Relaxed structures: SrN3Cl

In SrN3Cl, every Cl atom was replaced by F, Br or I. Each began in the structure of SrN3Cl, and the atoms and the lattice relaxed within its symmetry.

SrN3Cl (P21/m), relaxed in r2SCAN (our DFT code):
{"group": "P2_1/m", "cell": {"a": 5.411, "b": 4.235, "c": 7.557, "beta": 101.09}, "sites": [["Cl", "2e", 0.2616, 0.25, 0.5518], ["N", "2e", 0.1306, 0.75, 0.8808], ["N", "2e", 0.3437, 0.75, 0.8659], ["N", "2e", 0.4456, 0.25, 0.1472], ["Sr", "2e", 0.184, 0.75, 0.2643]]}

SrN3Cl (P21/m), relaxed in BEEF-vdW (VASP):
{"group": "P2_1/m", "cell": {"a": 5.5, "b": 4.306, "c": 7.783, "beta": 100.75}, "sites": [["Cl", "2e", 0.2591, 0.25, 0.5479], ["N", "2e", 0.1316, 0.75, 0.8807], ["N", "2e", 0.3419, 0.75, 0.8631], ["N", "2e", 0.4497, 0.25, 0.1527], ["Sr", "2e", 0.1863, 0.75, 0.2674]]}

SrN3Cl (P21/m), relaxed in PBEsol+D3(BJ) (GPAW):
{"group": "P2_1/m", "cell": {"a": 5.34, "b": 4.139, "c": 7.368, "beta": 101.52}, "sites": [["Cl", "2e", 0.2627, 0.25, 0.5536], ["N", "2e", 0.1279, 0.75, 0.8805], ["N", "2e", 0.3448, 0.75, 0.8661], ["N", "2e", 0.4408, 0.25, 0.1469], ["Sr", "2e", 0.1822, 0.75, 0.264]]}

SrN3Cl (P21/m), relaxed in r2SCAN+D3(BJ) (our DFT code):
{"group": "P2_1/m", "cell": {"a": 5.391, "b": 4.213, "c": 7.503, "beta": 101.25}, "sites": [["Cl", "2e", 0.2621, 0.25, 0.5526], ["N", "2e", 0.1303, 0.75, 0.8808], ["N", "2e", 0.3443, 0.75, 0.8663], ["N", "2e", 0.4442, 0.25, 0.1463], ["Sr", "2e", 0.1832, 0.75, 0.2639]]}

SrN3Cl (P21/m), relaxed in vdW-DF-cx (SIESTA):
{"group": "P2_1/m", "cell": {"a": 5.378, "b": 4.232, "c": 7.422, "beta": 101.88}, "sites": [["Cl", "2e", 0.2628, 0.25, 0.5532], ["N", "2e", 0.1245, 0.75, 0.8814], ["N", "2e", 0.3458, 0.75, 0.8668], ["N", "2e", 0.4355, 0.25, 0.1456], ["Sr", "2e", 0.1819, 0.75, 0.2649]]}

SrN3F (P21/m), relaxed in PBEsol (our DFT code):
{"group": "P2_1/m", "cell": {"a": 5.611, "b": 3.839, "c": 6.735, "beta": 98.56}, "sites": [["F", "2e", 0.1892, 0.25, 0.5234], ["N", "2e", 0.1426, 0.75, 0.8819], ["N", "2e", 0.3408, 0.75, 0.8419], ["N", "2e", 0.4634, 0.25, 0.198], ["Sr", "2e", 0.1597, 0.75, 0.3014]]}

SrN3F (P21/m), relaxed in BEEF-vdW (VASP):
{"group": "P2_1/m", "cell": {"a": 5.709, "b": 3.935, "c": 7.082, "beta": 97.88}, "sites": [["F", "2e", 0.19, 0.25, 0.5179], ["N", "2e", 0.1449, 0.75, 0.8791], ["N", "2e", 0.341, 0.75, 0.8404], ["N", "2e", 0.4649, 0.25, 0.1976], ["Sr", "2e", 0.1583, 0.75, 0.3018]]}

SrN3F (P21/m), relaxed in r2SCAN+D3(BJ) (our DFT code):
{"group": "P2_1/m", "cell": {"a": 5.497, "b": 3.917, "c": 6.667, "beta": 100.98}, "sites": [["F", "2e", 0.197, 0.25, 0.5328], ["N", "2e", 0.1385, 0.75, 0.8839], ["N", "2e", 0.3362, 0.75, 0.8409], ["N", "2e", 0.469, 0.25, 0.2035], ["Sr", "2e", 0.1734, 0.75, 0.3101]]}

SrN3F (P21/m), relaxed in vdW-DF-cx (SIESTA):
{"group": "P2_1/m", "cell": {"a": 5.308, "b": 4.019, "c": 6.647, "beta": 103.68}, "sites": [["F", "2e", 0.2121, 0.25, 0.54], ["N", "2e", 0.1269, 0.75, 0.8894], ["N", "2e", 0.3349, 0.75, 0.8437], ["N", "2e", 0.4616, 0.25, 0.2055], ["Sr", "2e", 0.1838, 0.75, 0.3186]]}

SrN3Br (P21/m), relaxed in PBEsol (our DFT code):
{"group": "P2_1/m", "cell": {"a": 5.477, "b": 4.26, "c": 7.714, "beta": 100.94}, "sites": [["Br", "2e", 0.2635, 0.25, 0.5536], ["N", "2e", 0.1342, 0.75, 0.8854], ["N", "2e", 0.3459, 0.75, 0.8703], ["N", "2e", 0.4454, 0.25, 0.144], ["Sr", "2e", 0.1795, 0.75, 0.2511]]}

SrN3Br (P21/m), relaxed in BEEF-vdW (VASP):
{"group": "P2_1/m", "cell": {"a": 5.603, "b": 4.432, "c": 7.978, "beta": 100.58}, "sites": [["Br", "2e", 0.2617, 0.25, 0.5515], ["N", "2e", 0.1384, 0.75, 0.8877], ["N", "2e", 0.3452, 0.75, 0.8699], ["N", "2e", 0.4506, 0.25, 0.1465], ["Sr", "2e", 0.1822, 0.75, 0.253]]}

SrN3Br (P21/m), relaxed in r2SCAN+D3(BJ) (our DFT code):
{"group": "P2_1/m", "cell": {"a": 5.495, "b": 4.305, "c": 7.735, "beta": 101.1}, "sites": [["Br", "2e", 0.2641, 0.25, 0.5547], ["N", "2e", 0.1363, 0.75, 0.8858], ["N", "2e", 0.3469, 0.75, 0.8721], ["N", "2e", 0.4456, 0.25, 0.1404], ["Sr", "2e", 0.1788, 0.75, 0.2505]]}

SrN3Br (P21/m), relaxed in vdW-DF-cx (SIESTA):
{"group": "P2_1/m", "cell": {"a": 5.476, "b": 4.296, "c": 7.683, "beta": 101.55}, "sites": [["Br", "2e", 0.2646, 0.25, 0.5543], ["N", "2e", 0.1295, 0.75, 0.8849], ["N", "2e", 0.3478, 0.75, 0.8718], ["N", "2e", 0.4371, 0.25, 0.1399], ["Sr", "2e", 0.1775, 0.75, 0.2511]]}

SrN3I (P21/m), relaxed in PBEsol (our DFT code):
{"group": "P2_1/m", "cell": {"a": 5.668, "b": 4.388, "c": 8.085, "beta": 100.54}, "sites": [["I", "2e", 0.2659, 0.25, 0.5596], ["N", "2e", 0.1437, 0.75, 0.894], ["N", "2e", 0.3488, 0.75, 0.879], ["N", "2e", 0.4502, 0.25, 0.1367], ["Sr", "2e", 0.1761, 0.75, 0.2338]]}

SrN3I (P21/m), relaxed in BEEF-vdW (VASP):
{"group": "P2_1/m", "cell": {"a": 5.796, "b": 4.635, "c": 8.318, "beta": 99.96}, "sites": [["I", "2e", 0.2643, 0.25, 0.5597], ["N", "2e", 0.1498, 0.75, 0.8991], ["N", "2e", 0.3497, 0.75, 0.8801], ["N", "2e", 0.4539, 0.25, 0.1387], ["Sr", "2e", 0.1807, 0.75, 0.2352]]}

SrN3I (P21/m), relaxed in PBEsol+D3(BJ) (GPAW):
{"group": "P2_1/m", "cell": {"a": 5.619, "b": 4.309, "c": 7.982, "beta": 101.19}, "sites": [["I", "2e", 0.2671, 0.25, 0.5599], ["N", "2e", 0.142, 0.75, 0.8914], ["N", "2e", 0.3498, 0.75, 0.8794], ["N", "2e", 0.4467, 0.25, 0.1336], ["Sr", "2e", 0.1722, 0.75, 0.233]]}

SrN3I (P21/m), relaxed in r2SCAN+D3(BJ) (our DFT code):
{"group": "P2_1/m", "cell": {"a": 5.698, "b": 4.466, "c": 8.11, "beta": 101.11}, "sites": [["I", "2e", 0.2672, 0.25, 0.5613], ["N", "2e", 0.1454, 0.75, 0.8945], ["N", "2e", 0.3494, 0.75, 0.8817], ["N", "2e", 0.451, 0.25, 0.1312], ["Sr", "2e", 0.1724, 0.75, 0.2329]]}

SrN3I (P21/m), relaxed in vdW-DF-cx (SIESTA):
{"group": "P2_1/m", "cell": {"a": 5.669, "b": 4.399, "c": 8.088, "beta": 101.26}, "sites": [["I", "2e", 0.267, 0.25, 0.5596], ["N", "2e", 0.138, 0.75, 0.8919], ["N", "2e", 0.3501, 0.75, 0.8803], ["N", "2e", 0.4424, 0.25, 0.132], ["Sr", "2e", 0.1722, 0.75, 0.2333]]}

SrN3Br (P21/m), held on the lattice of SrN3Cl, relaxed in r2SCAN (our DFT code):
{"group": "P2_1/m", "cell": {"a": 5.411, "b": 4.235, "c": 7.557, "beta": 101.1}, "sites": [["Br", "2e", 0.2654, 0.25, 0.556], ["N", "2e", 0.1337, 0.75, 0.8837], ["N", "2e", 0.3482, 0.75, 0.8724], ["N", "2e", 0.4405, 0.25, 0.1377], ["Sr", "2e", 0.1775, 0.75, 0.2497]]}

SrN3Br (P21/m), held on the lattice of SrN3Cl, relaxed in PBEsol (our DFT code):
{"group": "P2_1/m", "cell": {"a": 5.377, "b": 4.177, "c": 7.484, "beta": 101.14}, "sites": [["Br", "2e", 0.2655, 0.25, 0.5556], ["N", "2e", 0.1316, 0.75, 0.883], ["N", "2e", 0.3481, 0.75, 0.8713], ["N", "2e", 0.4385, 0.25, 0.1398], ["Sr", "2e", 0.1769, 0.75, 0.25]]}

SrN3Br (P21/m), held on the lattice of SrN3Cl, relaxed in BEEF-vdW (VASP):
{"group": "P2_1/m", "cell": {"a": 5.499, "b": 4.304, "c": 7.789, "beta": 100.74}, "sites": [["Br", "2e", 0.2639, 0.25, 0.5538], ["N", "2e", 0.1347, 0.75, 0.8857], ["N", "2e", 0.3463, 0.75, 0.8709], ["N", "2e", 0.4448, 0.25, 0.1426], ["Sr", "2e", 0.1788, 0.75, 0.2515]]}

SrN3Br (P21/m), held on the lattice of SrN3Cl, relaxed in r2SCAN+D3(BJ) (our DFT code):
{"group": "P2_1/m", "cell": {"a": 5.391, "b": 4.214, "c": 7.502, "beta": 101.25}, "sites": [["Br", "2e", 0.2659, 0.25, 0.5563], ["N", "2e", 0.1335, 0.75, 0.8831], ["N", "2e", 0.3489, 0.75, 0.8726], ["N", "2e", 0.4389, 0.25, 0.1368], ["Sr", "2e", 0.1766, 0.75, 0.2494]]}

SrN3Br (P21/m), held on the lattice of SrN3Cl, relaxed in vdW-DF-cx (SIESTA):
{"group": "P2_1/m", "cell": {"a": 5.379, "b": 4.231, "c": 7.421, "beta": 101.87}, "sites": [["Br", "2e", 0.2669, 0.25, 0.556], ["N", "2e", 0.1285, 0.75, 0.8813], ["N", "2e", 0.3519, 0.75, 0.8725], ["N", "2e", 0.4282, 0.25, 0.1355], ["Sr", "2e", 0.1739, 0.75, 0.2496]]}
